Relaxed structures: SbAsS3

In SbAsS3, one Sb atom in 8 was replaced by Hg, Pb or Bi. All runs used one cell of 40 atoms, in which the atoms and the lattice relaxed.

SbAsS3 (Pnma), relaxed in r2SCAN+rVV10 (our DFT code):
{"group": "Pnma", "cell": {"a": 11.271, "b": 3.711, "c": 11.3}, "sites": [["As", "4c", 0.045, 0.75, 0.6258], ["S", "4c", 0.0647, 0.25, 0.1268], ["S", "4c", 0.1189, 0.75, 0.4403], ["S", "4c", 0.1794, 0.25, 0.6963], ["Sb", "4c", 0.1751, 0.75, 0.0248]]}

SbAsS3 (Pnma), relaxed in LDA (CP2K):
{"group": "Pnma", "cell": {"a": 10.785, "b": 3.692, "c": 11.0}, "sites": [["As", "4c", 0.0383, 0.75, 0.6309], ["S", "4c", 0.0573, 0.25, 0.1311], ["S", "4c", 0.1248, 0.75, 0.4381], ["S", "4c", 0.1762, 0.25, 0.7061], ["Sb", "4c", 0.1763, 0.75, 0.0237]]}

Hg substituting for Sb in SbAsS3 (Pnma), 1 in 8, relaxed in r2SCAN+D3(BJ) (our DFT code) (doubtful: the cells may differ in a second way, such as a distortion that only some of them made, so their differences needn't come from the stated change):
40
Lattice="0 -7.4563 0 11.388 0 -0.0209 -0.0224 -3.7282 11.171" pbc="T T T"
Sb 9.426 -4.642 0.125
Sb 9.426 -0.95 0.125
S 4.445 -4.574 0.678
S 4.445 -1.019 0.678
S 10.766 -6.524 1.232
As 5.999 -2.796 1.224
S 10.611 -2.796 1.306
As 6.554 -6.524 1.458
S 7.904 -4.772 2.118
S 7.904 -0.82 2.118
S 1.913 -8.483 3.217
S 1.913 -4.566 3.217
S 4.812 -6.524 3.885
As 0.654 -2.796 4.029
S 4.93 -2.796 4.026
As -0.003 -6.524 4.321
S 9.917 -8.249 5.031
S 9.917 -4.799 5.031
Sb 3.62 -8.377 5.061
Sb 3.62 -4.671 5.061
Sb 7.532 -2.796 5.921
S 1.455 -2.796 6.144
S 1.217 -6.524 6.244
S 6.121 -8.523 6.921
S 6.121 -4.526 6.921
As 10.93 -8.399 7.032
As 10.93 -4.65 7.032
Hg 7.53 -6.524 7.176
S 9.3 -2.796 7.767
S 9.764 -6.524 8.171
S 3.68 -6.524 8.9
S 3.673 -10.252 9.1
As 5.193 -8.453 9.683
As 5.193 -4.595 9.683
S 0.868 -8.401 9.777
S 0.868 -4.647 9.777
S 7.066 -10.252 10.418
S 7.08 -6.524 10.413
Sb 2.165 -6.524 10.905
Sb 1.851 -10.252 11.075

Hg substituting for Sb in SbAsS3 (Pnma), 1 in 8, relaxed in rVV10 (our DFT code):
40
Lattice="0 -7.6378 0 11.3805 0 -0.0354 -0.0364 -3.8189 11.2613" pbc="T T T"
Sb 9.415 -4.76 0.142
Sb 9.415 -0.968 0.142
S 4.386 -4.693 0.68
S 4.386 -1.035 0.68
S 10.731 -6.683 1.311
As 6.023 -2.864 1.273
S 10.619 -2.864 1.349
As 6.463 -6.683 1.478
S 7.838 -4.874 2.189
S 7.838 -0.855 2.189
S 1.889 -8.696 3.186
S 1.889 -4.67 3.186
S 4.869 -6.683 3.929
S 4.982 -2.864 4.032
As 0.578 -2.864 4.052
As 0.06 -6.683 4.298
S 9.915 -8.45 5.027
S 9.915 -4.916 5.027
Sb 3.628 -8.584 5.087
Sb 3.628 -4.782 5.087
Sb 7.563 -2.864 5.944
S 1.483 -2.864 6.207
S 1.314 -6.683 6.282
S 6.107 -8.742 6.961
S 6.107 -4.624 6.961
As 10.965 -8.603 7.083
Hg 7.527 -6.683 7.142
As 10.965 -4.763 7.083
S 9.335 -2.864 7.874
S 9.773 -6.683 8.248
S 3.627 -6.683 8.928
S 3.622 -10.502 9.099
As 5.166 -8.648 9.727
As 5.166 -4.718 9.727
S 0.783 -8.623 9.886
S 0.783 -4.743 9.886
S 7.069 -10.502 10.48
S 7.078 -6.683 10.476
Sb 2.111 -6.683 11.019
Sb 1.876 -10.502 11.162

Hg substituting for Sb in SbAsS3 (Pnma), 1 in 8, relaxed in r2SCAN+rVV10 (our DFT code) (doubtful: the cells may differ in a second way, such as a distortion that only some of them made, so their differences needn't come from the stated change):
40
Lattice="0 -7.4631 0 11.3971 0 -0.0178 -0.0194 -3.7316 11.179" pbc="T T T"
Sb 9.437 -4.647 0.129
Sb 9.437 -0.951 0.129
S 4.448 -4.579 0.679
S 4.448 -1.018 0.679
S 10.774 -6.53 1.242
As 6.008 -2.799 1.227
S 10.623 -2.799 1.313
As 6.555 -6.53 1.457
S 7.907 -4.774 2.122
S 7.907 -0.823 2.122
S 1.915 -8.49 3.222
S 1.915 -4.571 3.222
S 4.818 -6.53 3.892
As 0.652 -2.799 4.035
S 4.935 -2.799 4.03
As 0.003 -6.53 4.323
S 9.925 -8.257 5.036
S 9.925 -4.804 5.036
Sb 3.625 -8.385 5.07
Sb 3.625 -4.676 5.07
Sb 7.54 -2.799 5.924
S 1.454 -2.799 6.153
S 1.221 -6.53 6.251
S 6.128 -8.529 6.926
S 6.128 -4.531 6.926
As 10.938 -8.407 7.041
As 10.938 -4.653 7.041
Hg 7.539 -6.53 7.181
S 9.306 -2.799 7.778
S 9.771 -6.53 8.182
S 3.687 -6.53 8.905
S 3.679 -10.262 9.103
As 5.202 -8.459 9.689
As 5.202 -4.601 9.689
S 0.87 -8.409 9.783
S 0.87 -4.651 9.783
S 7.078 -10.262 10.423
S 7.091 -6.53 10.42
Sb 2.169 -6.53 10.914
Sb 1.861 -10.262 11.079

Hg substituting for Sb in SbAsS3 (Pnma), 1 in 8, relaxed in LDA (CP2K):
40
Lattice="0 -7.3634 0 10.9329 0 -0.0029 -0.0046 -3.6817 10.7908" pbc="T T T"
Sb 9.005 -4.601 0.117
Sb 9.005 -0.921 0.117
S 4.171 -4.593 0.722
S 4.171 -0.93 0.722
S 10.259 -2.761 1.319
As 5.922 -6.443 1.382
S 10.252 -6.443 1.378
As 5.913 -2.761 1.353
S 7.426 -4.604 2.143
S 7.426 -0.918 2.143
S 1.791 -8.318 3.007
S 1.791 -4.568 3.007
S 4.862 -2.761 3.831
S 4.865 -6.443 3.868
As 0.326 -2.761 3.915
As 0.271 -6.443 3.964
S 9.577 -8.205 4.773
S 9.577 -4.681 4.773
Sb 3.487 -8.273 4.909
Sb 3.487 -4.612 4.909
Sb 7.393 -2.761 5.712
S 1.38 -6.443 6.034
S 1.408 -2.761 5.979
S 5.872 -8.439 6.736
S 5.872 -4.447 6.736
As 10.634 -8.303 6.815
As 10.634 -4.583 6.815
Hg 7.252 -6.443 6.919
S 9.053 -2.761 7.662
S 9.44 -6.443 7.94
S 3.49 -10.125 8.645
S 3.516 -6.443 8.564
As 5.021 -8.322 9.32
As 5.021 -4.564 9.32
S 0.726 -8.326 9.443
S 0.726 -4.56 9.443
S 6.797 -10.125 9.989
S 6.835 -6.443 9.993
Sb 1.969 -6.443 10.615
Sb 1.945 -10.125 10.727

Pb substituting for Sb in SbAsS3 (Pnma), 1 in 8, relaxed in r2SCAN+D3(BJ) (our DFT code) (doubtful: the cells may differ in a second way, such as a distortion that only some of them made, so their differences needn't come from the stated change):
40
Lattice="0 -7.4154 0 11.4767 0 0.0283 0.0291 -3.7077 11.0365" pbc="T T T"
Sb 9.485 -4.639 0.282
Sb 9.485 -0.922 0.282
S 4.43 -4.71 0.715
S 4.43 -0.851 0.715
As 5.963 -6.489 1.297
S 10.814 -2.781 1.341
S 10.682 -6.489 1.467
As 6.506 -2.781 1.514
S 7.872 -4.545 2.199
S 7.872 -1.016 2.199
S 2.11 -8.416 3.306
S 2.11 -4.561 3.306
S 4.877 -6.489 4.014
As 0.812 -2.781 4.064
S 4.994 -2.781 4.222
As 0.219 -6.489 4.254
S 10.157 -8.277 4.876
S 10.157 -4.7 4.876
Sb 3.673 -8.348 5.281
Sb 3.673 -4.629 5.281
Pb 7.614 -6.489 5.382
Sb 7.529 -2.781 5.945
S 1.552 -2.781 6.178
S 1.254 -6.489 6.276
S 6.398 -8.334 7
As 10.899 -8.268 7.023
As 10.899 -4.709 7.023
S 6.398 -4.643 7
S 9.381 -2.781 7.729
S 9.508 -6.489 7.798
S 3.783 -10.196 8.815
S 3.767 -6.489 8.923
S 0.878 -8.357 9.63
As 5.321 -8.34 9.603
S 0.878 -4.62 9.63
As 5.321 -4.637 9.603
S 7.065 -10.196 10.314
S 7.153 -6.489 10.366
Sb 2.192 -10.196 10.766
Sb 2.007 -6.489 10.8

Pb substituting for Sb in SbAsS3 (Pnma), 1 in 8, relaxed in rVV10 (our DFT code):
40
Lattice="0 -7.6147 0 11.4163 0 0.0309 0.0312 -3.8073 11.1604" pbc="T T T"
Sb 9.421 -4.764 0.309
Sb 9.421 -0.947 0.309
S 4.363 -4.832 0.719
S 4.363 -0.879 0.719
As 5.973 -6.663 1.352
S 10.763 -2.856 1.412
S 10.657 -6.663 1.5
As 6.376 -2.856 1.544
S 7.779 -4.674 2.296
S 7.779 -1.037 2.296
S 2.076 -8.652 3.294
S 2.076 -4.673 3.294
S 4.872 -6.663 4.053
As 0.722 -2.856 4.102
S 5.024 -2.856 4.221
As 0.296 -6.663 4.251
S 10.096 -8.508 4.927
S 10.096 -4.818 4.927
Sb 3.681 -8.577 5.336
Sb 3.681 -4.748 5.336
Pb 7.628 -6.663 5.423
Sb 7.515 -2.856 5.994
S 1.357 -6.663 6.33
S 1.54 -2.856 6.262
S 6.344 -8.564 7.05
As 10.879 -8.497 7.124
S 6.344 -4.761 7.05
As 10.879 -4.829 7.124
S 9.458 -6.663 7.92
S 9.378 -2.856 7.89
S 3.742 -10.47 8.881
S 3.75 -6.663 8.948
As 5.298 -8.563 9.675
As 5.298 -4.763 9.675
S 0.812 -8.576 9.758
S 0.812 -4.75 9.758
S 7.104 -10.47 10.443
S 7.154 -6.663 10.483
Sb 2.153 -10.47 10.915
Sb 1.99 -6.663 10.926

Pb substituting for Sb in SbAsS3 (Pnma), 1 in 8, relaxed in r2SCAN+rVV10 (our DFT code) (doubtful: the cells may differ in a second way, such as a distortion that only some of them made, so their differences needn't come from the stated change):
40
Lattice="0 -7.424 0 11.4842 0 0.0299 0.0306 -3.712 11.0466" pbc="T T T"
Sb 9.492 -4.645 0.283
Sb 9.492 -0.923 0.283
S 4.431 -4.714 0.718
S 4.431 -0.854 0.718
As 5.969 -6.496 1.3
S 10.82 -2.784 1.347
S 10.691 -6.496 1.472
As 6.51 -2.784 1.517
S 7.877 -4.553 2.205
S 7.877 -1.015 2.205
S 2.112 -8.425 3.31
S 2.112 -4.568 3.31
S 4.883 -6.496 4.018
As 0.809 -2.784 4.07
S 4.998 -2.784 4.224
As 0.227 -6.496 4.256
S 10.165 -8.288 4.88
S 10.165 -4.704 4.88
Sb 3.678 -8.358 5.289
Sb 3.678 -4.634 5.289
Pb 7.623 -6.496 5.384
Sb 7.533 -2.784 5.947
S 1.553 -2.784 6.186
S 1.259 -6.496 6.283
S 6.404 -8.342 7.007
As 10.906 -8.278 7.03
As 10.906 -4.714 7.03
S 6.404 -4.65 7.007
S 9.387 -2.784 7.738
S 9.512 -6.496 7.804
S 3.786 -10.208 8.824
S 3.769 -6.496 8.929
S 0.878 -8.368 9.637
As 5.325 -8.349 9.613
S 0.878 -4.624 9.637
As 5.325 -4.643 9.613
S 7.072 -10.208 10.324
S 7.161 -6.496 10.377
Sb 2.194 -10.208 10.778
Sb 2.007 -6.496 10.81

Pb substituting for Sb in SbAsS3 (Pnma), 1 in 8, relaxed in LDA (CP2K):
40
Lattice="0 -7.3588 0 10.9478 0 -0.0011 0.0003 -3.6794 10.7013" pbc="T T T"
Sb 9.029 -4.599 0.181
Sb 9.029 -0.921 0.181
S 4.155 -4.602 0.734
S 4.155 -0.917 0.734
As 5.89 -6.439 1.393
S 10.284 -6.439 1.398
As 5.917 -2.76 1.409
S 10.283 -2.76 1.392
S 7.418 -4.603 2.195
S 7.418 -0.916 2.195
S 1.916 -8.273 3.113
S 1.916 -4.605 3.113
S 4.741 -6.439 3.866
S 4.805 -2.76 3.948
As 0.398 -6.439 3.95
As 0.441 -2.76 3.959
S 9.653 -8.297 4.654
S 9.653 -4.581 4.654
Sb 3.512 -8.285 5.13
Sb 3.512 -4.593 5.13
Pb 7.348 -6.439 5.267
Sb 7.287 -2.76 5.707
S 1.335 -6.439 6.08
S 1.41 -2.76 6.054
S 6.045 -8.271 6.768
As 10.508 -8.233 6.799
S 6.045 -4.607 6.768
As 10.508 -4.645 6.799
S 9.081 -6.439 7.582
S 9.023 -2.76 7.621
S 3.545 -10.118 8.514
S 3.55 -6.439 8.497
S 0.705 -8.287 9.343
As 5.07 -8.286 9.262
S 0.705 -4.591 9.343
As 5.07 -4.592 9.262
S 6.82 -10.118 9.955
S 6.829 -6.439 9.972
Sb 1.967 -6.439 10.53
Sb 1.988 -10.118 10.552

Bi substituting for Sb in SbAsS3 (Pnma), 1 in 8, relaxed in r2SCAN+D3(BJ) (our DFT code) (doubtful: the cells may differ in a second way, such as a distortion that only some of them made, so their differences needn't come from the stated change):
40
Lattice="0 -7.4785 0 11.3107 0 0.0347 0.0352 -3.7393 11.233" pbc="T T T"
Sb 9.289 -4.661 0.314
Sb 9.289 -0.948 0.314
S 4.295 -4.599 0.684
S 4.295 -1.01 0.684
As 5.873 -2.804 1.318
S 10.621 -6.544 1.388
As 6.328 -6.544 1.526
S 10.479 -2.804 1.482
S 7.693 -4.779 2.252
S 7.693 -0.83 2.252
S 2.152 -8.492 3.411
S 2.152 -4.596 3.411
As 0.808 -2.804 4.1
S 4.936 -6.544 4.236
As 0.326 -6.544 4.3
S 5.004 -2.804 4.308
S 10.023 -8.336 4.955
S 10.023 -4.752 4.955
Sb 3.693 -8.411 5.401
Sb 3.693 -4.676 5.401
Bi 7.705 -6.544 5.781
Sb 7.514 -2.804 5.895
S 1.345 -6.544 6.3
S 1.425 -2.804 6.272
S 6.417 -8.443 7.087
As 10.82 -8.415 7.084
As 10.82 -4.672 7.084
S 6.417 -4.644 7.087
S 9.327 -2.804 7.77
S 9.36 -6.544 7.888
S 3.658 -6.544 8.976
S 3.664 -10.283 9.124
As 5.174 -8.452 9.813
S 0.764 -8.414 9.805
S 0.764 -4.673 9.805
As 5.174 -4.635 9.813
S 6.995 -10.283 10.569
S 6.98 -6.544 10.578
Sb 2.079 -6.544 10.917
Sb 1.851 -10.283 11.013

Bi substituting for Sb in SbAsS3 (Pnma), 1 in 8, relaxed in rVV10 (our DFT code):
40
Lattice="0 -7.6482 0 11.2567 0 0.0147 0.0147 -3.8241 11.3835" pbc="T T T"
Sb 9.277 -4.773 0.329
Sb 9.277 -0.963 0.329
S 4.241 -4.718 0.684
S 4.241 -1.018 0.684
As 5.921 -2.868 1.384
As 6.233 -6.692 1.534
S 10.607 -6.692 1.451
S 10.516 -2.868 1.501
S 7.632 -4.865 2.328
S 7.632 -0.871 2.328
S 2.058 -8.663 3.385
S 2.058 -4.721 3.385
S 4.938 -6.692 4.229
As 0.679 -2.868 4.163
As 0.359 -6.692 4.304
S 4.978 -2.868 4.272
S 9.9 -8.545 5.022
S 9.9 -4.839 5.022
Sb 3.669 -8.611 5.42
Sb 3.669 -4.773 5.42
Bi 7.624 -6.692 5.838
Sb 7.509 -2.868 6.012
S 1.386 -6.692 6.378
S 1.458 -2.868 6.355
S 6.304 -8.639 7.168
As 10.773 -8.592 7.191
As 10.773 -4.792 7.191
S 6.304 -4.746 7.168
S 9.303 -6.692 8.03
S 9.275 -2.868 7.969
S 3.645 -10.516 9.144
S 3.635 -6.692 9.05
S 0.695 -8.612 9.933
As 5.16 -8.628 9.915
S 0.695 -4.772 9.933
As 5.16 -4.756 9.915
S 7.02 -10.516 10.703
S 7.004 -6.692 10.715
Sb 1.885 -10.516 11.117
Sb 2.032 -6.692 11.068

Bi substituting for Sb in SbAsS3 (Pnma), 1 in 8, relaxed in r2SCAN+rVV10 (our DFT code) (doubtful: the cells may differ in a second way, such as a distortion that only some of them made, so their differences needn't come from the stated change):
40
Lattice="0 -7.4856 0 11.3238 0 0.0356 0.0361 -3.7428 11.241" pbc="T T T"
Sb 9.301 -4.666 0.316
Sb 9.301 -0.948 0.316
S 4.299 -4.605 0.686
S 4.299 -1.01 0.686
As 5.882 -2.807 1.321
S 10.632 -6.55 1.395
As 6.332 -6.55 1.526
S 10.491 -2.807 1.486
S 7.7 -4.783 2.256
S 7.7 -0.831 2.256
S 2.156 -8.498 3.413
S 2.156 -4.602 3.413
As 0.81 -2.807 4.104
S 4.944 -6.55 4.238
As 0.331 -6.55 4.303
S 5.01 -2.807 4.31
S 10.034 -8.345 4.958
S 10.034 -4.755 4.958
Sb 3.699 -8.419 5.406
Sb 3.699 -4.681 5.406
Bi 7.714 -6.55 5.78
Sb 7.525 -2.807 5.9
S 1.349 -6.55 6.307
S 1.43 -2.807 6.278
S 6.426 -8.45 7.093
As 10.831 -8.422 7.089
As 10.831 -4.677 7.089
S 6.426 -4.65 7.093
S 9.337 -2.807 7.779
S 9.369 -6.55 7.893
S 3.662 -6.55 8.982
S 3.667 -10.293 9.127
As 5.18 -8.46 9.82
S 0.764 -8.422 9.812
S 0.764 -4.678 9.812
As 5.18 -4.64 9.82
S 7.005 -10.293 10.575
S 6.991 -6.55 10.584
Sb 2.082 -6.55 10.926
Sb 1.855 -10.293 11.02

Bi substituting for Sb in SbAsS3 (Pnma), 1 in 8, relaxed in LDA (CP2K):
40
Lattice="0 -7.4028 0 10.8009 0 -0.0079 -0.0079 -3.7014 10.981" pbc="T T T"
Sb 8.898 -4.629 0.25
Sb 8.898 -0.923 0.25
S 4.057 -4.621 0.686
S 4.057 -0.931 0.686
As 5.827 -6.477 1.429
S 10.175 -6.477 1.436
As 5.796 -2.776 1.43
S 10.167 -2.776 1.433
S 7.299 -4.641 2.257
S 7.299 -0.911 2.257
S 1.907 -8.345 3.217
S 1.907 -4.61 3.217
S 4.746 -6.477 4.012
As 0.477 -2.776 4.026
As 0.38 -6.477 4.071
S 4.775 -2.776 4.05
S 9.472 -8.319 4.801
S 9.472 -4.636 4.801
Sb 3.487 -8.336 5.237
Sb 3.487 -4.618 5.237
Bi 7.297 -6.477 5.612
Sb 7.261 -2.776 5.78
S 1.347 -6.477 6.175
S 1.38 -2.776 6.158
S 5.986 -8.358 6.933
As 10.389 -8.314 6.934
S 5.986 -4.597 6.933
As 10.389 -4.641 6.934
S 8.933 -6.477 7.758
S 8.905 -2.776 7.75
S 3.482 -10.179 8.733
S 3.481 -6.477 8.724
As 4.975 -8.329 9.542
As 4.975 -4.626 9.542
S 0.614 -8.329 9.561
S 0.614 -4.625 9.561
S 6.737 -10.179 10.282
S 6.733 -6.477 10.297
Sb 1.895 -10.179 10.736
Sb 1.903 -6.477 10.738
